Orthorhombic BiInS2Te from first principles

This crystal was modelled from SbGaS2Te (Imm2; itself made from Ga2S2Te by substitution) by replacing Ga by In, then replacing Sb by Bi.

How was it computed?
Our DFT code relaxed the cell in PBE, with our DFT code's soft PAW datasets, plane waves to 420 eV, Gaussian smearing of 0.02 eV. That geometry also served for the hybrid HSE06@PBE (GPAW). A copy was also relaxed with the machine-learned potential PET-OMat-S.

Computing times, on virtual CPUs of a shared Intel Xeon (Granite Rapids) server
Method | k-points | One run
PBE (our DFT code) | 4×4×4 | 2.4 min on 1 CPU
r2SCAN+SOC (our DFT code) | 4×4×4 | 8.8 min on 2 CPUs
HSE06@PBE (GPAW) | 2×2×2 | not given
PET-OMat-S | n/a | under 1 s on 1 CPU
One run is the wall time to compute the 10-atom cell from scratch, at fixed geometry with those k-points, plus any analysis of its bands, orbitals and charges, which differs between methods.

The cell's proportions changed by 48% as it relaxed. A machine-learned potential finds that this structure, once disturbed, distorts and gains at least 46 meV per atom. Spin-orbit coupling is left out of the properties listed below, though the crystal holds Bi and Te. The formation energy's elemental references include the S8 molecule.

Where are the atoms?
data_BiInS2Te
_symmetry_space_group_name_H-M 'Imm2'
_symmetry_Int_Tables_number 44
_cell_length_a 7.643
_cell_length_b 8.055
_cell_length_c 12.749
_cell_angle_alpha 90
_cell_angle_beta 90
_cell_angle_gamma 90
loop_
_atom_site_label
_atom_site_fract_x
_atom_site_fract_y
_atom_site_fract_z
S1 0 0.2694 0.3893
S2 0.248 0 0.1113
In1 0.2774 0 0.913
Bi1 0 0.2301 0.1635
Te1 0 0.5 0.0049
Te2 0 0 0.7742

What is known of its stability?
At 0 K, PBE finds a vibration that is very soft or unstable.

What does the calculation predict?
Property | Method and value
Band gap (eV) | PBE gives 1.24, HSE06@PBE gives 1.81
Formation energy (eV/atom) | PBE gives −0.241, PET-OMat-S gives −0.241
Volume per atom (Å³) | PBE gives 39.25, PET-OMat-S gives 38.82
Harmonic-mean electron mass (m_e) | PBE gives 0.915
Harmonic-mean hole mass (m_e) | PBE gives 1.31

In PBE the gap is indirect; the valence edge is mainly S p and Te p.